Relaxed structures: YbF3

The outermost plane of F on both faces of a (010) film of YbF3 was replaced by H or Br. The film has 24 atoms in its cell. They relaxed, at the in-plane lattice that an earlier step gave it.

A (010) film of YbF3, about 10 Å thick, relaxed in PBEsol:
24
Lattice="4.622 0 0 0 6.0698 0 0 0 22.2833" pbc="T T F"
F 3.8 0.903 6.519
F 3.133 3.937 6.519
F 1.607 0.256 7.587
F 0.704 3.291 7.587
Yb 2.58 2.231 7.755
Yb 4.353 5.266 7.755
F 3.902 0.987 9.054
F 3.031 4.022 9.054
F 1.608 2.061 9.852
F 0.703 5.096 9.852
Yb 0.205 0.813 11.142
F 4.047 2.835 11.142
Yb 2.106 3.848 11.142
F 2.886 5.87 11.142
F 1.608 2.061 12.431
F 0.703 5.096 12.431
F 3.902 0.987 13.23
F 3.031 4.022 13.23
Yb 2.58 2.231 14.529
Yb 4.353 5.266 14.529
F 1.607 0.256 14.696
F 0.704 3.291 14.696
F 3.8 0.903 15.764
F 3.133 3.937 15.764

A (010) film of YbF3, about 10 Å thick, with H for the outermost F, relaxed in PBEsol:
24
Lattice="4.622 0 0 0 6.0698 0 0 0 22.2391" pbc="T T F"
H 3.768 0.87 6.436
H 3.165 3.905 6.436
F 1.639 0.246 7.331
F 0.672 3.281 7.331
Yb 2.505 2.208 7.767
Yb 4.428 5.243 7.767
F 3.94 1.01 8.923
F 2.993 4.045 8.923
F 1.594 2.071 9.796
F 0.717 5.106 9.796
Yb 0.2 0.832 11.12
F 4.059 2.88 11.12
Yb 2.111 3.867 11.12
F 2.874 5.915 11.12
F 1.594 2.071 12.443
F 0.717 5.106 12.443
F 3.94 1.01 13.316
F 2.993 4.045 13.316
Yb 2.505 2.208 14.472
Yb 4.428 5.243 14.472
F 1.639 0.246 14.908
F 0.672 3.281 14.908
H 3.768 0.87 15.803
H 3.165 3.905 15.803

A (010) film of YbF3, about 10 Å thick, with Br for the outermost F, relaxed in PBEsol:
24
Lattice="4.622 0 0 0 6.0698 0 0 0 22.2391" pbc="T T F"
Br 3.654 1.061 5.377
Br 3.279 4.096 5.377
F 1.752 0.131 7.505
F 0.559 3.166 7.505
Yb 2.475 2.19 7.774
Yb 4.458 5.225 7.774
F 3.979 1.008 8.863
F 2.954 4.043 8.863
F 1.628 2.033 9.818
F 0.683 5.068 9.818
Yb 0.204 0.814 11.12
F 4.061 2.863 11.12
Yb 2.107 3.849 11.12
F 2.872 5.898 11.12
F 1.628 2.033 12.422
F 0.683 5.068 12.422
F 3.979 1.008 13.376
F 2.954 4.043 13.376
Yb 2.475 2.19 14.465
Yb 4.458 5.225 14.465
F 1.752 0.131 14.734
F 0.559 3.166 14.734
Br 3.654 1.061 16.862
Br 3.279 4.096 16.862
